Relaxed structures: SnGeSi2O8

Biaxial strain was applied to SnGeSi2O8 in the (010) plane. Positive strain is tensile. Indices refer to the conventional cell of the ordered crystal (Imm2). On the tetragonal axes of the simpler crystal in which Sn and Ge aren't told apart, (010) is of the type {100}. The atoms and the rest of the lattice relaxed, so that the only stress is the imposed one.

SnGeSi2O8 (Imm2), -2% biaxial strain in the (010) plane, relaxed in PBEsol:
{"group": "Imm2", "cell": {"a": 6.041, "b": 6.36, "c": 5.633}, "sites": [["Ge", "2a", 0, 0, 0.2519], ["O", "4c", 0.1965, 0.5, 0.7797], ["O", "4c", 0.2009, 0.5, 0.2215], ["O", "4d", 0, 0.1845, 0.5122], ["O", "4d", 0, 0.188, 0.9884], ["Si", "2a", 0, 0, 0.745], ["Si", "2b", 0, 0.5, 0.0003], ["Sn", "2b", 0, 0.5, 0.4994]]}

SnGeSi2O8 (Imm2), -1% biaxial strain in the (010) plane, relaxed in PBEsol:
{"group": "Imm2", "cell": {"a": 6.103, "b": 6.337, "c": 5.691}, "sites": [["Ge", "2a", 0, 0, 0.2521], ["O", "4c", 0.1962, 0.5, 0.7791], ["O", "4c", 0.2001, 0.5, 0.2218], ["O", "4d", 0, 0.1837, 0.5125], ["O", "4d", 0, 0.1882, 0.9883], ["Si", "2a", 0, 0, 0.7451], ["Si", "2b", 0, 0.5, 0], ["Sn", "2b", 0, 0.5, 0.4994]]}

SnGeSi2O8 (Imm2), +1% biaxial strain in the (010) plane, relaxed in PBEsol:
{"group": "Imm2", "cell": {"a": 6.226, "b": 6.296, "c": 5.805}, "sites": [["Ge", "2a", 0, 0, 0.2525], ["O", "4c", 0.1956, 0.5, 0.7782], ["O", "4c", 0.1984, 0.5, 0.2225], ["O", "4d", 0, 0.1825, 0.5131], ["O", "4d", 0, 0.1888, 0.9879], ["Si", "2a", 0, 0, 0.7453], ["Si", "2b", 0, 0.5, 0.9995], ["Sn", "2b", 0, 0.5, 0.4994]]}

SnGeSi2O8 (Imm2), +2% biaxial strain in the (010) plane, relaxed in PBEsol:
{"group": "Imm2", "cell": {"a": 6.276, "b": 6.288, "c": 5.863}, "sites": [["Ge", "2a", 0, 0, 0.7473], ["O", "4c", 0.1819, 0, 0.4865], ["O", "4c", 0.1891, 0, 0.0123], ["O", "4d", 0, 0.3024, 0.2772], ["O", "4d", 0, 0.3047, 0.7223], ["Si", "2a", 0, 0, 0.2546], ["Si", "2b", 0, 0.5, 0.5008], ["Sn", "2b", 0, 0.5, 0.0007]]}

SnGeSi2O8 (Imm2), +2% biaxial strain in the (010) plane, other dimensions held, relaxed in PBEsol:
{"group": "Imm2", "cell": {"a": 6.288, "b": 6.316, "c": 5.863}, "sites": [["Ge", "2a", 0, 0, 0.2528], ["O", "4c", 0.1949, 0.5, 0.7779], ["O", "4c", 0.1973, 0.5, 0.2226], ["O", "4d", 0, 0.1819, 0.5134], ["O", "4d", 0, 0.1883, 0.9877], ["Si", "2a", 0, 0, 0.7452], ["Si", "2b", 0, 0.5, 0.9993], ["Sn", "2b", 0, 0.5, 0.4994]]}
